Relaxed structures: Mg2Be4P3N

Films of Mg2Be4P3N with (010) faces were cut to different thicknesses. Each has the bulk's composition, and bare surfaces. Indices refer to the conventional cell of the ordered crystal (Cm). The in-plane lattice was held at the bulk's, and all atoms relaxed.

The (010) surface of Mg2Be4P3N (Cm), 3.5 Å film, relaxed in PBEsol (VASP):
20
Lattice="12.0078 -0.0004 0 -0.3201 5.977 0 0 0 14.7534" pbc="T T F"
P 7.391 4.937 5.871
P 4.096 1.009 6.342
Be 8.337 0.953 6.292
P 10.535 1.065 6.263
Mg 5.817 2.923 6.693
Be 9.368 5.19 6.733
Be 3.15 5.067 7.054
Mg 0.001 3.069 7.228
N 7.672 2.039 7.296
Be 2.231 0.643 7.381
Be 8.075 3.631 7.373
Mg 6.165 0.08 7.526
N 1.508 5.028 7.457
Be 9.313 2.079 7.699
Be 3.524 2.201 8.02
Mg 11.66 5.911 8.061
P 9.94 3.997 8.412
Be 2.173 3.942 8.461
P 4.371 4.054 8.49
P 1.547 1.948 8.883

The (010) surface of Mg2Be4P3N (Cm), 5.3 Å film, relaxed in PBEsol (VASP):
30
Lattice="12.0078 -0.0004 0 -0.3201 5.977 0 0 0 16.5069" pbc="T T F"
P 4.341 0.82 6.273
P 10.144 1.434 6.26
P 7.361 4.967 6.378
Mg 0.128 3.4 6.603
Be 3.288 4.824 6.624
Be 9.375 5.37 6.633
Mg 6.004 2.773 6.699
N 1.665 4.804 6.748
Be 2.254 0.422 6.793
Be 8.163 1.024 6.977
Mg 11.511 0.514 8.253
Be 3.72 1.603 8.253
P 1.505 1.865 8.253
N 7.65 2.066 8.253
Be 9.469 2.2 8.253
P 4.206 3.686 8.253
Be 7.971 3.91 8.253
Be 1.961 4.156 8.253
P 10.26 4.179 8.253
Mg 5.615 5.797 8.253
Be 8.163 1.024 9.53
Be 2.254 0.422 9.714
Mg 6.004 2.773 9.808
N 1.665 4.804 9.758
Mg 0.128 3.4 9.904
Be 3.288 4.824 9.883
Be 9.375 5.37 9.874
P 7.361 4.967 10.129
P 4.341 0.82 10.234
P 10.144 1.434 10.247

The (010) surface of Mg2Be4P3N (Cm), 7.0 Å film, relaxed in PBEsol (VASP):
40
Lattice="12.0078 -0.0004 0 -0.3201 5.977 0 0 0 18.2603" pbc="T T F"
P 10.335 1.136 6.095
P 7.356 4.86 6.202
P 4.193 0.976 6.33
Be 9.395 5.144 6.583
Be 8.277 0.912 6.73
Mg 0.251 3.317 6.773
Mg 5.934 2.818 6.883
Be 2.21 0.71 7.031
Be 3.066 5.04 6.955
N 1.431 5.093 7.213
Mg 11.905 0.142 7.851
N 7.767 1.955 7.95
Mg 5.684 5.893 7.907
Be 9.608 1.939 8.001
Be 8.086 3.679 7.976
P 10.274 3.956 8.16
Be 3.656 1.905 8.279
P 4.132 3.957 8.391
P 1.498 2.009 8.533
Be 1.821 4.326 8.708
Be 7.985 1.337 9.552
P 7.342 4.998 9.727
P 10.296 0.968 9.869
Be 9.499 4.893 9.982
P 4.43 0.968 10.101
Be 2.242 0.691 10.285
N 1.603 4.944 10.31
Be 3.444 4.928 10.259
Mg 11.848 2.904 10.354
Mg 5.741 3.131 10.409
N 7.595 2.105 11.047
Be 8.054 3.698 11.23
Be 9.23 2.051 11.305
Mg -0.23 5.807 11.377
Mg 6.415 0.328 11.487
Be 2.113 3.901 11.531
Be 3.551 2.156 11.677
P 10.037 3.964 11.931
P 1.512 1.872 12.059
P 4.171 4.124 12.165
